Trigonal Mg5Zn3SSe7 from first principles

Mg5Zn3SSe7 was derived from Cd5Zn3SSe7 (R3m; itself made from CdSe by substitution) by replacing Cd by Mg.

Structure relaxed by PBEsol in the program VASP. Also run on that structure: mBJ (VASP). Relaxed separately: the machine-learned potential PET-OMat-S.

Computing times, on virtual CPUs of a shared server
Method | k-points | One run
PBEsol (VASP) | 7×7×7 | 4.5 min on 4 CPUs
mBJ (VASP) | 7×7×7 | 5.3 min on 6 CPUs
PET-OMat-S | n/a | under 1 s on 1 CPU
One run is the wall time to compute the 16-atom cell from scratch, at fixed geometry with those k-points, plus any analysis of its bands, orbitals and charges, which differs between methods.

The formation energy's elemental references include the S8 molecule.

The crystal is trigonal (R3m). Its primitive cell in POSCAR format:
Mg5Zn3SSe7
1.0
-2.0415 -3.536 0
4.0831 0 0
0 2.3574 26.8402
S Zn Se Mg
1 3 7 5
Direct
0.933 0.9665 0.8994
0.0052 0.5026 0.5078
0.7515 0.8757 0.6272
0.4977 0.2489 0.7466
0.6837 0.3419 0.0256
0.4374 0.7187 0.1561
0.1911 0.0956 0.2867
0.9445 0.4722 0.4167
0.6908 0.8454 0.5362
0.437 0.2185 0.6556
0.1836 0.5918 0.7754
0.9936 0.9968 0.9905
0.7474 0.3737 0.1211
0.5011 0.7506 0.2517
0.2549 0.1274 0.3823
0.2475 0.6237 0.8712

Zn has 4 Se at 2.44 to 2.48 Å.

Property | Method and value
Band gap (eV) | PBEsol gives 1.58, mBJ gives 3.05
Formation energy (eV/atom) | PBEsol gives −1.022, PET-OMat-S gives −1.060
Volume per atom (Å³) | PBEsol gives 24.22, PET-OMat-S gives 25.19
Bulk modulus (GPa) | PET-OMat-S gives 49
Harmonic-mean electron mass (m_e) | PBEsol gives 0.152
Harmonic-mean hole mass (m_e) | PBEsol gives 0.41

In PBEsol the gap is direct; the valence edge is mainly Se p; the conduction edge is mainly Zn s and Se s.

At 0 K, PET-OMat-S finds no imaginary vibration in a supercell of 64 atoms.